Relaxed structures: LaZnAl

One point defect at a time was put into LaZnAl: La vacancy (site 1 of 2); Zn-on-La antisite (site 1 of 2); La vacancy (site 2 of 2). The perfect cell has 24 atoms. Its lattice was held, and the atoms relaxed.

LaZnAl (Imm2), relaxed in r2SCAN+D3(BJ)-ATM:
{"group": "Imm2", "cell": {"a": 4.652, "b": 7.737, "c": 7.545}, "sites": [["Al", "4d", 0, 0.3118, 0.2991], ["La", "2a", 0, 0, 0.0033], ["La", "2b", 0, 0.5, 0.9132], ["Zn", "4d", 0, 0.1879, 0.6237]]}

A neutral La vacancy (site 1 of 2) in LaZnAl (Imm2), 24-atom cell, relaxed in r2SCAN:
{"group": "Fmm2", "cell": {"a": 9.35, "b": 15.528, "c": 15.219}, "sites": [["Al", "8c", 0, 0.1528, 0.3503], ["Al", "8c", 0, 0.1573, 0.8508], ["Al", "16e", 0.2352, 0.0895, 0.0975], ["La", "4a", 0, 0, 0.5044], ["La", "8b", 0.25, 0.25, 0.2458], ["La", "8c", 0, 0.2496, 0.5411], ["La", "8d", 0.2401, 0, 0.8012], ["Zn", "8c", 0, 0.0935, 0.1902], ["Zn", "8c", 0, 0.0943, 0.6882], ["Zn", "16e", 0.2493, 0.159, 0.4371]]}

A neutral La vacancy (site 1 of 2) in LaZnAl (Imm2), 24-atom cell, relaxed in PBEsol:
{"group": "Fmm2", "cell": {"a": 9.236, "b": 15.336, "c": 15.018}, "sites": [["Al", "8c", 0, 0.1532, 0.3501], ["Al", "8c", 0, 0.1566, 0.8513], ["Al", "16e", 0.2361, 0.0899, 0.0974], ["La", "4a", 0, 0, 0.5017], ["La", "8b", 0.25, 0.25, 0.2436], ["La", "8c", 0, 0.2495, 0.543], ["La", "8d", 0.2403, 0, 0.8032], ["Zn", "8c", 0, 0.0919, 0.1905], ["Zn", "8c", 0, 0.0934, 0.6877], ["Zn", "16e", 0.2489, 0.1598, 0.437]]}

A neutral La vacancy (site 1 of 2) in LaZnAl (Imm2), 24-atom cell, relaxed in r2SCAN+D3(BJ)-ATM:
{"group": "Fmm2", "cell": {"a": 9.304, "b": 15.474, "c": 15.09}, "sites": [["Al", "8c", 0, 0.1534, 0.3501], ["Al", "8c", 0, 0.1574, 0.8509], ["Al", "16e", 0.2351, 0.0891, 0.0972], ["La", "4a", 0, 0, 0.5027], ["La", "8b", 0.25, 0.25, 0.2442], ["La", "8c", 0, 0.2497, 0.5423], ["La", "8d", 0.2397, 0, 0.8029], ["Zn", "8c", 0, 0.0924, 0.1904], ["Zn", "8c", 0, 0.0936, 0.6881], ["Zn", "16e", 0.2493, 0.1595, 0.4372]]}

A neutral Zn-on-La antisite (site 1 of 2) in LaZnAl (Imm2), 24-atom cell, relaxed in r2SCAN:
{"group": "Fmm2", "cell": {"a": 9.35, "b": 15.528, "c": 15.219}, "sites": [["Al", "8c", 0, 0.1491, 0.8522], ["Al", "8c", 0, 0.1513, 0.3502], ["Al", "16e", 0.2347, 0.0897, 0.0977], ["La", "4a", 0, 0, 0.5064], ["La", "8b", 0.25, 0.25, 0.2495], ["La", "8c", 0, 0.246, 0.0386], ["La", "8d", 0.2385, 0, 0.8017], ["Zn", "4a", 0, 0, 0.9899], ["Zn", "8c", 0, 0.0932, 0.1897], ["Zn", "8c", 0, 0.0964, 0.6874], ["Zn", "16e", 0.2457, 0.1595, 0.4374]]}

A neutral Zn-on-La antisite (site 1 of 2) in LaZnAl (Imm2), 24-atom cell, relaxed in PBEsol:
{"group": "Fmm2", "cell": {"a": 9.236, "b": 15.336, "c": 15.018}, "sites": [["Al", "8c", 0, 0.1497, 0.8525], ["Al", "8c", 0, 0.1523, 0.35], ["Al", "16e", 0.2366, 0.0901, 0.0979], ["La", "4a", 0, 0, 0.5033], ["La", "8b", 0.25, 0.25, 0.2474], ["La", "8c", 0, 0.2461, 0.0408], ["La", "8d", 0.2386, 0, 0.8033], ["Zn", "4a", 0, 0, 0.9902], ["Zn", "8c", 0, 0.0911, 0.1897], ["Zn", "8c", 0, 0.0954, 0.687], ["Zn", "16e", 0.2456, 0.1601, 0.4374]]}

A neutral Zn-on-La antisite (site 1 of 2) in LaZnAl (Imm2), 24-atom cell, relaxed in r2SCAN+D3(BJ)-ATM:
{"group": "Fmm2", "cell": {"a": 9.304, "b": 15.474, "c": 15.09}, "sites": [["Al", "8c", 0, 0.15, 0.8521], ["Al", "8c", 0, 0.1524, 0.3497], ["Al", "16e", 0.2354, 0.0894, 0.0974], ["La", "4a", 0, 0, 0.5043], ["La", "8b", 0.25, 0.25, 0.2478], ["La", "8c", 0, 0.246, 0.0398], ["La", "8d", 0.2379, 0, 0.8033], ["Zn", "4a", 0, 0, 0.9937], ["Zn", "8c", 0, 0.092, 0.1895], ["Zn", "8c", 0, 0.0956, 0.6872], ["Zn", "16e", 0.2456, 0.16, 0.4373]]}

A neutral La vacancy (site 2 of 2) in LaZnAl (Imm2), 24-atom cell, relaxed in r2SCAN:
{"group": "Fmm2", "cell": {"a": 9.35, "b": 15.528, "c": 15.219}, "sites": [["Al", "8c", 0, 0.0917, 0.0998], ["Al", "8c", 0, 0.0949, 0.6022], ["Al", "16e", 0.2473, 0.1576, 0.8511], ["La", "4a", 0, 0, 0.7904], ["La", "8b", 0.25, 0.25, 0.0442], ["La", "8c", 0, 0.2454, 0.2505], ["La", "8d", 0.2411, 0, 0.4907], ["Zn", "8c", 0, 0.153, 0.9381], ["Zn", "8c", 0, 0.1562, 0.4395], ["Zn", "16e", 0.2418, 0.0918, 0.189]]}

A neutral La vacancy (site 2 of 2) in LaZnAl (Imm2), 24-atom cell, relaxed in PBEsol:
{"group": "Fmm2", "cell": {"a": 9.236, "b": 15.336, "c": 15.018}, "sites": [["Al", "8c", 0, 0.0913, 0.099], ["Al", "8c", 0, 0.0947, 0.6028], ["Al", "16e", 0.2472, 0.1578, 0.8511], ["La", "4a", 0, 0, 0.7932], ["La", "8b", 0.25, 0.25, 0.0465], ["La", "8c", 0, 0.2453, 0.2487], ["La", "8d", 0.2406, 0, 0.489], ["Zn", "8c", 0, 0.1543, 0.9381], ["Zn", "8c", 0, 0.1567, 0.4393], ["Zn", "16e", 0.2422, 0.0908, 0.1892]]}

A neutral La vacancy (site 2 of 2) in LaZnAl (Imm2), 24-atom cell, relaxed in r2SCAN+D3(BJ)-ATM:
{"group": "Fmm2", "cell": {"a": 9.304, "b": 15.474, "c": 15.09}, "sites": [["Al", "8c", 0, 0.0911, 0.0995], ["Al", "8c", 0, 0.0944, 0.6024], ["Al", "16e", 0.2474, 0.1581, 0.851], ["La", "4a", 0, 0, 0.792], ["La", "8b", 0.25, 0.25, 0.0457], ["La", "8c", 0, 0.2454, 0.2494], ["La", "8d", 0.2403, 0, 0.489], ["Zn", "8c", 0, 0.1538, 0.9383], ["Zn", "8c", 0, 0.1566, 0.4395], ["Zn", "16e", 0.2414, 0.0908, 0.1894]]}
